Relaxed structures: ZrPd3Ge3Si

One point defect at a time was put into ZrPd3Ge3Si: Ge vacancy (next to 4 Ge, 5 Pd and 1 Zr); Si-on-Ge antisite (next to 4 Ge, 5 Pd and 1 Zr); Zr vacancy. The perfect cell has 32 atoms. Its lattice was held, and the atoms relaxed.

ZrPd3Ge3Si (Pm), relaxed in r2SCAN:
{"group": "Pm", "cell": {"a": 6.004, "b": 3.298, "c": 6.786, "beta": 91.6}, "sites": [["Ge", "1a", 0.3423, 0, 0.0472], ["Ge", "1b", 0.1686, 0.5, 0.5705], ["Ge", "1b", 0.6763, 0.5, 0.9195], ["Pd", "1a", 0.4949, 0, 0.6828], ["Pd", "1a", 0.9951, 0, 0.8084], ["Pd", "1b", 0.5097, 0.5, 0.3187], ["Si", "1a", 0.8061, 0, 0.4574], ["Zr", "1b", 0.007, 0.5, 0.1955]]}

ZrPd3Ge3Si (Pm), relaxed in PBEsol:
{"group": "Pm", "cell": {"a": 6.048, "b": 3.161, "c": 6.826, "beta": 91.63}, "sites": [["Ge", "1a", 0.338, 0, 0.0433], ["Ge", "1b", 0.1714, 0.5, 0.5656], ["Ge", "1b", 0.6805, 0.5, 0.9239], ["Pd", "1a", 0.4948, 0, 0.6821], ["Pd", "1a", 0.9954, 0, 0.8083], ["Pd", "1b", 0.5092, 0.5, 0.3197], ["Si", "1a", 0.8047, 0, 0.4616], ["Zr", "1b", 0.0059, 0.5, 0.1955]]}

A neutral Ge vacancy (next to 4 Ge, 5 Pd and 1 Zr) in ZrPd3Ge3Si (Pm), 32-atom cell, relaxed in r2SCAN:
31
Lattice="6.0033 -6.5959 0.0852 6.0033 6.5959 0.0852 -5.9104 0 6.7003" pbc="T T T"
Ge 3.857 -3.046 0.338
Ge 3.857 -0.252 0.338
Ge 4 3.362 0.398
Ge 10.003 -0.064 0.484
Zr 6.417 4.947 1.162
Zr 5.896 -4.874 1.396
Zr 5.896 1.576 1.396
Zr 5.981 -1.649 1.459
Pd 2.937 -4.919 2.162
Pd 2.937 1.621 2.162
Pd 3.021 4.947 2.167
Pd 2.962 -1.649 2.398
Si 1.18 -3.339 3.123
Si 1.18 0.041 3.123
Si 1.246 3.283 3.146
Si 7.25 0.015 3.231
Ge -0.902 -1.649 3.651
Ge -1.031 1.598 3.865
Ge 5.009 -1.649 4.014
Ge 4.973 1.7 3.95
Pd -2.873 -0.085 4.576
Pd 3.131 3.383 4.661
Pd 3.071 -3.412 4.773
Pd 3.071 0.114 4.773
Pd 0.094 -3.255 5.441
Pd 0.094 -0.043 5.441
Pd 0.09 3.301 5.474
Pd 6.093 -0.003 5.559
Ge 2.032 -1.649 6.279
Ge -3.972 1.436 6.262
Ge 2.031 1.861 6.347

A neutral Ge vacancy (next to 4 Ge, 5 Pd and 1 Zr) in ZrPd3Ge3Si (Pm), 32-atom cell, relaxed in PBEsol:
31
Lattice="6.0476 -6.3217 0.0872 6.0476 6.3217 0.0872 -5.9523 0 6.7384" pbc="T T T"
Ge 3.912 -2.975 0.299
Ge 3.912 -0.186 0.299
Ge 4.057 3.192 0.379
Ge 10.105 -0.031 0.466
Zr 6.45 4.741 1.187
Zr 5.973 -4.666 1.425
Zr 5.973 1.505 1.425
Zr 5.996 -1.58 1.464
Pd 2.973 -4.718 2.189
Pd 2.973 1.558 2.189
Pd 3.066 4.741 2.18
Pd 2.975 -1.58 2.376
Si 1.197 -3.211 3.177
Si 1.197 0.05 3.177
Si 1.259 3.183 3.192
Si 7.307 -0.022 3.279
Ge -0.917 -1.58 3.671
Ge -1.056 1.552 3.863
Ge 5.009 -1.58 3.992
Ge 4.992 1.608 3.95
Pd -2.898 -0.086 4.602
Pd 3.149 3.247 4.689
Pd 3.086 -3.228 4.786
Pd 3.086 0.067 4.786
Pd 0.109 -3.142 5.492
Pd 0.109 -0.018 5.492
Pd 0.097 3.19 5.507
Pd 6.145 -0.029 5.594
Ge -4.041 1.403 6.295
Ge 2.017 -1.58 6.38
Ge 2.007 1.758 6.382

A neutral Si-on-Ge antisite (next to 4 Ge, 5 Pd and 1 Zr) in ZrPd3Ge3Si (Pm), 32-atom cell, relaxed in r2SCAN:
32
Lattice="6.0033 -6.5959 0.0852 6.0033 6.5959 0.0852 -5.9104 0 6.7003" pbc="T T T"
Ge 3.93 -3.248 0.376
Ge 3.93 -0.05 0.376
Ge 3.967 3.331 0.372
Ge 9.97 -0.033 0.457
Zr 5.952 -4.936 1.408
Zr 5.998 -1.649 1.397
Zr 5.952 1.638 1.408
Zr 6.029 4.947 1.41
Pd 2.973 -4.959 2.198
Pd 2.95 -1.649 2.207
Pd 2.973 1.661 2.198
Pd 2.977 4.947 2.2
Si 1.204 -3.332 3.126
Si 1.204 0.034 3.126
Si 1.205 3.293 3.111
Si 7.208 0.005 3.196
Ge -0.964 -1.649 3.841
Ge 5.027 -1.649 3.915
Ge -0.941 1.666 3.88
Ge 5.062 1.632 3.965
Pd -2.935 -0.038 4.621
Pd 3.102 -3.33 4.679
Pd 3.102 0.032 4.679
Pd 3.068 3.336 4.706
Pd 0.1 -3.281 5.48
Pd 0.1 -0.017 5.48
Pd 0.144 3.38 5.502
Pd 6.147 -0.082 5.587
Ge 2.041 -1.649 6.243
Si 2.03 4.947 6.22
Ge 2.02 -4.956 6.284
Ge 2.02 1.658 6.284

A neutral Si-on-Ge antisite (next to 4 Ge, 5 Pd and 1 Zr) in ZrPd3Ge3Si (Pm), 32-atom cell, relaxed in PBEsol:
32
Lattice="6.0476 -6.3217 0.0872 6.0476 6.3217 0.0872 -5.9523 0 6.7384" pbc="T T T"
Ge 4.022 3.183 0.345
Ge 3.985 -3.116 0.352
Ge 3.985 -0.045 0.352
Ge 10.07 -0.023 0.432
Zr 6.009 -4.73 1.421
Zr 6.036 -1.58 1.415
Zr 6.009 1.57 1.421
Zr 6.071 4.741 1.413
Pd 2.999 -4.749 2.222
Pd 2.976 -1.58 2.227
Pd 2.999 1.588 2.222
Pd 3.011 4.741 2.217
Si 1.219 -3.183 3.171
Si 1.219 0.023 3.171
Si 7.276 -0.001 3.243
Si 1.228 3.162 3.156
Ge -0.977 -1.58 3.834
Ge 5.054 -1.58 3.923
Ge -0.98 1.594 3.863
Ge 5.068 1.567 3.95
Pd -2.951 -0.034 4.637
Pd 3.118 -3.178 4.703
Pd 3.118 0.017 4.703
Pd 3.097 3.194 4.725
Pd 0.102 -3.164 5.516
Pd 0.102 0.003 5.516
Pd 0.148 3.212 5.53
Pd 6.195 -0.051 5.618
Ge 2.017 -1.58 6.319
Si 2.012 4.741 6.277
Ge 2.023 -4.747 6.357
Ge 2.023 1.587 6.357

A neutral Zr vacancy in ZrPd3Ge3Si (Pm), 32-atom cell, relaxed in r2SCAN:
31
Lattice="6.0033 -6.5959 0.0852 6.0033 6.5959 0.0852 -5.9104 0 6.7003" pbc="T T T"
Ge 3.976 -3.217 0.338
Ge 3.976 -0.081 0.338
Ge 4.009 3.36 0.413
Ge 10.013 -0.062 0.498
Zr 5.969 -5.043 1.442
Zr 6.008 -1.649 1.411
Zr 5.969 1.745 1.442
Pd 3.005 -4.908 2.167
Pd 2.935 -1.649 2.223
Pd 3.005 1.61 2.167
Pd 2.997 4.947 2.209
Si 1.245 -3.225 3.105
Si 1.245 -0.073 3.105
Si 1.196 3.245 3.093
Si 7.199 0.053 3.178
Ge -0.931 -1.649 3.589
Ge 5.079 -1.649 3.932
Ge -0.98 1.64 3.891
Ge 5.023 1.658 3.976
Pd -2.958 -0.01 4.61
Pd 3.126 -3.272 4.7
Pd 3.126 -0.026 4.7
Pd 3.045 3.308 4.695
Pd 0.09 -3.187 5.429
Pd 0.09 -0.111 5.429
Pd 0.099 3.323 5.5
Pd 6.102 -0.025 5.585
Ge 2.005 -4.916 6.265
Ge 2.089 -1.649 6.319
Ge 2.005 1.618 6.265
Ge 1.798 4.947 6.51

A neutral Zr vacancy in ZrPd3Ge3Si (Pm), 32-atom cell, relaxed in PBEsol:
31
Lattice="6.0476 -6.3217 0.0872 6.0476 6.3217 0.0872 -5.9523 0 6.7384" pbc="T T T"
Ge 4.018 -3.079 0.305
Ge 4.018 -0.081 0.305
Ge 4.067 3.201 0.364
Ge 10.115 -0.04 0.451
Zr 6.017 -4.803 1.448
Zr 6.039 -1.58 1.414
Zr 6.017 1.642 1.448
Pd 3.013 -4.72 2.196
Pd 3.013 1.559 2.196
Pd 3.036 4.741 2.209
Pd 2.962 -1.58 2.257
Si 1.242 3.154 3.136
Si 1.255 -3.125 3.159
Si 1.255 -0.036 3.159
Si 7.29 0.006 3.223
Ge -0.94 -1.58 3.597
Ge 5.095 -1.58 3.934
Ge -1.028 1.553 3.867
Ge 5.02 1.608 3.954
Pd -2.966 -0.047 4.635
Pd 3.151 -3.14 4.718
Pd 3.151 -0.021 4.718
Pd 3.082 3.208 4.723
Pd 0.108 -3.097 5.473
Pd 0.108 -0.064 5.473
Pd 0.113 3.145 5.514
Pd 6.161 0.016 5.602
Ge 2.022 -4.721 6.343
Ge 2.022 1.56 6.343
Ge 2.061 -1.58 6.373
Ge 1.741 4.741 6.649
